Relaxed structures: InGa

In InGa, every Ga atom was replaced by Zn or Ge. Each began in the structure of InGa, and the atoms and the lattice relaxed within its symmetry.

InGa (Fd-3m), relaxed in r2SCAN (our DFT code):
{"group": "Fd-3m", "origin": 2, "cell": {"a": 7.126}, "sites": [["Ga", "8b", 0.125, 0.125, 0.625], ["In", "8a", 0.125, 0.125, 0.125]]}

InGa (Fd-3m), relaxed in PBEsol (our DFT code):
{"group": "Fd-3m", "origin": 2, "cell": {"a": 7.07}, "sites": [["Ga", "8b", 0.125, 0.125, 0.625], ["In", "8a", 0.125, 0.125, 0.125]]}

InGa (Fd-3m), relaxed in LDA (Quantum ESPRESSO):
{"group": "Fd-3m", "origin": 2, "cell": {"a": 6.978}, "sites": [["Ga", "8b", 0.125, 0.125, 0.625], ["In", "8a", 0.125, 0.125, 0.125]]}

InGa (Fd-3m), relaxed in TPSS (VASP):
{"group": "Fd-3m", "origin": 2, "cell": {"a": 7.116}, "sites": [["Ga", "8b", 0.125, 0.125, 0.625], ["In", "8a", 0.125, 0.125, 0.125]]}

InGa (Fd-3m), relaxed in TM (VASP):
{"group": "Fd-3m", "origin": 2, "cell": {"a": 6.987}, "sites": [["Ga", "8b", 0.125, 0.125, 0.625], ["In", "8a", 0.125, 0.125, 0.125]]}

InZn (Fd-3m), unstable to distortion according to a learned potential, relaxed in r2SCAN (our DFT code):
{"group": "Fd-3m", "origin": 2, "cell": {"a": 6.958}, "sites": [["In", "8a", 0.125, 0.125, 0.125], ["Zn", "8b", 0.125, 0.125, 0.625]]}

InZn (Fd-3m), unstable to distortion according to a learned potential, relaxed in PBEsol (our DFT code):
{"group": "Fd-3m", "origin": 2, "cell": {"a": 6.91}, "sites": [["In", "8a", 0.125, 0.125, 0.125], ["Zn", "8b", 0.125, 0.125, 0.625]]}

InZn (Fd-3m), unstable to distortion according to a learned potential, relaxed in LDA (Quantum ESPRESSO):
{"group": "Fd-3m", "origin": 2, "cell": {"a": 6.801}, "sites": [["In", "8a", 0.125, 0.125, 0.125], ["Zn", "8b", 0.125, 0.125, 0.625]]}

InZn (Fd-3m), unstable to distortion according to a learned potential, relaxed in TPSS (VASP):
{"group": "Fd-3m", "origin": 2, "cell": {"a": 6.94}, "sites": [["In", "8a", 0.125, 0.125, 0.125], ["Zn", "8b", 0.125, 0.125, 0.625]]}

InZn (Fd-3m), unstable to distortion according to a learned potential, relaxed in TM (VASP):
{"group": "Fd-3m", "origin": 2, "cell": {"a": 6.85}, "sites": [["In", "8a", 0.125, 0.125, 0.125], ["Zn", "8b", 0.125, 0.125, 0.625]]}

InGe (Fd-3m), unstable to distortion according to a learned potential, relaxed in r2SCAN (our DFT code):
{"group": "Fd-3m", "origin": 2, "cell": {"a": 7.122}, "sites": [["Ge", "8b", 0.125, 0.125, 0.625], ["In", "8a", 0.125, 0.125, 0.125]]}

InGe (Fd-3m), unstable to distortion according to a learned potential, relaxed in PBEsol (our DFT code):
{"group": "Fd-3m", "origin": 2, "cell": {"a": 7.057}, "sites": [["Ge", "8b", 0.125, 0.125, 0.625], ["In", "8a", 0.125, 0.125, 0.125]]}

InGe (Fd-3m), unstable to distortion according to a learned potential, relaxed in LDA (Quantum ESPRESSO):
{"group": "Fd-3m", "origin": 2, "cell": {"a": 6.98}, "sites": [["Ge", "8b", 0.125, 0.125, 0.625], ["In", "8a", 0.125, 0.125, 0.125]]}

InGe (Fd-3m), unstable to distortion according to a learned potential, relaxed in TPSS (VASP):
{"group": "Fd-3m", "origin": 2, "cell": {"a": 7.059}, "sites": [["Ge", "8b", 0.125, 0.125, 0.625], ["In", "8a", 0.125, 0.125, 0.125]]}

InGe (Fd-3m), unstable to distortion according to a learned potential, relaxed in TM (VASP):
{"group": "Fd-3m", "origin": 2, "cell": {"a": 6.988}, "sites": [["Ge", "8b", 0.125, 0.125, 0.625], ["In", "8a", 0.125, 0.125, 0.125]]}
